Crystal record: Na6GeWO8 (P2)

Na6GeWO8 was built from Na6SnWO8 (P2; itself made from Li3SbO4 by substitution) by replacing Sn by Ge.

The geometry is from PBEsol (420 eV cutoff) under symmetry constraints. Single-point runs followed with the hybrid HSE06 and r2SCAN. Values from the machine-learned potential PET-OMat-S follow a separate relaxation.

Computing times, on virtual CPUs of a shared Intel Xeon (Granite Rapids) server
Method | k-points | One run
PBEsol | 5×4×5 | 2.6 min on 1 CPU
r2SCAN | 5×4×5 | 3.6 min on 1 CPU
HSE06 | 3×2×3 | 6 min on 1 CPU
PET-OMat-S | n/a | under 1 s on 1 CPU
One run is the wall time to compute the 16-atom cell from scratch, at fixed geometry with those k-points, plus any analysis of its bands, orbitals and charges, which differs between methods.

A machine-learned potential finds that this structure, once disturbed, distorts and gains at least 15 meV per atom. Spin-orbit coupling is left out of the properties listed below, though the crystal holds W.

Property | Method and value
Band gap (eV) | PBEsol gives 3.04, HSE06 gives 4.61, r2SCAN gives 3.49
Formation energy (eV/atom) | PBEsol gives −1.888
Volume per atom (Å³) | PBEsol gives 11.77, PET-OMat-S gives 12.37

In PBEsol the gap is direct; the valence edge is mainly O p; the conduction edge is mainly W d and O p.

At 0 K, PET-OMat-S finds a vibration that is very soft or unstable.

The crystal is monoclinic (P2). Its primitive cell in fractional coordinates:
a, b, c = 5.309, 6.573, 5.687 Å; α, β, γ = 90°, 108.43°, 90°
O 0.2092 0.1081 0.786
O 0.288 0.662 0.7756
O 0.7896 0.3299 0.784
O 0.2104 0.3299 0.216
O 0.2685 0.9085 0.1779
O 0.7315 0.9085 0.8221
O 0.712 0.662 0.2244
O 0.7908 0.1081 0.214
Na 0 0.3888 0.5
Na 0.5 0.6276 0.5
Na 0 0.6286 0
Na 0.5 0.3776 0
Na 0.5 0.1137 0.5
Na 0 0.8715 0.5
Ge 0.5 0.8332 0
W 0 0.1421 0

Ge has 4 O at 1.80 to 1.89 Å; W has 6 O at 1.85 to 2.12 Å.